Orthorhombic Pt4GeSi3 from first principles

The starting structure is that of PtSi (Pnma), with 1/4 of the Si replaced by Ge in one ordered arrangement.

How was it computed?
The geometry is from PBEsol (VASP, 500 eV cutoff) under symmetry constraints. Values from the machine-learned potential SevenNet-l3i5 follow a separate relaxation.

Computing times, on virtual CPUs of a shared server
Method | k-points | One run
PBEsol (VASP) | 4×5×6 | 4.9 min on 2 CPUs
SevenNet-l3i5 | n/a | under 1 s on 1 CPU
One run is the wall time to compute the 16-atom cell from scratch, at fixed geometry with those k-points, plus any analysis of its bands, orbitals and charges, which differs between methods.

The density of states is a broadened average over interpolated bands, and can be 20% or more from the value at the Fermi level itself.

Where are the atoms?
data_Pt4GeSi3
_symmetry_space_group_name_H-M 'Pmn21'
_symmetry_Int_Tables_number 31
_cell_length_a 7.265
_cell_length_b 5.955
_cell_length_c 5.63
_cell_angle_alpha 90
_cell_angle_beta 90
_cell_angle_gamma 90
loop_
_atom_site_label
_atom_site_fract_x
_atom_site_fract_y
_atom_site_fract_z
Si1 0.2508 0.1648 0.3195
Si2 0 0.6618 0.1795
Ge1 0 0.3344 0.6787
Pt1 0 0.9372 0.4939
Pt2 0.2459 0.438 0.0036
Pt3 0 0.0466 0.0016

What does the calculation predict?
Method | Formation energy (eV/atom) | Volume per atom (Å³) | Density of states within 0.4 eV of E_F (states/eV per atom)
PBEsol | −0.671 | 15.22 | 0.26
SevenNet-l3i5 | −0.625 | 15.84 | n/a

It has no band gap in PBEsol.

What is known of its stability?
At 0 K, SevenNet-l3i5 finds it unstable, with imaginary vibration at the zone centre (down to 40i cm⁻¹).